Computed properties of SnPtTe3S (P1)

SnPtTe3S was built from SnPtSe4 (P-1) by replacing Se by Te, then replacing 25% of the Te by S in an ordered pattern.

Method
We optimised the atoms and lattice with plane-wave rev-vdW-DF2 in VASP.

Computing times, on virtual CPUs of a shared Intel Xeon server
Method | k-points | One run
rev-vdW-DF2 (VASP) | 6×5×5 | 3.4 min on 8 CPUs
One run is the wall time to compute the 12-atom cell from scratch, at fixed geometry with those k-points, plus any analysis of its bands, orbitals and charges, which differs between methods.

The formation energy's elemental references include the S8 molecule. Optical values are for the mean permittivity over polarisations, from direct transitions, broadened by 0.1 eV or more, and lack excitons, local fields and phonons. They have a k-mesh of their own (8×8×8), which can leave them a few per cent off. In tests on known crystals, the index and extinction at 193 nm were typically 0.1 off, and at times 0.6.

Structure
The crystal is triclinic (P1). Its primitive cell in extended XYZ format, in Å:
12
Lattice="-2.053 -5.9917 0.0845 3.9804 -1.2694 6.7523 -3.9585 -1.0572 6.7698" pbc="T T T"
Te -2.031 -4.628 2.435
Te 0.019 -2.421 4.423
Te -0.096 -3.643 11.14
Te -2.03 -2.818 7.523
Te -0.005 -5.478 6.16
Te -3.994 -5.539 6.154
S -1.969 -6.175 9.151
S 1.969 -2.607 7.507
Sn -3.956 -7.554 10.206
Sn 1.949 -1.831 10.015
Pt 3.934 -1.301 6.77
Pt 0.057 -1.193 6.822

Stability
Its rev-vdW-DF2 energy of mixing from SnPtTe4 and SnPtS4 in the C2/m structure is +28 meV/atom.

Properties
Property | rev-vdW-DF2
Formation energy (eV/atom) | −0.284
Volume per atom (Å³) | 26.98
Reflectance at 589 nm (%) | 53.6
Refractive index at 589 nm | 3.77
Extinction coefficient at 193 nm | 1.94

It has no band gap in rev-vdW-DF2.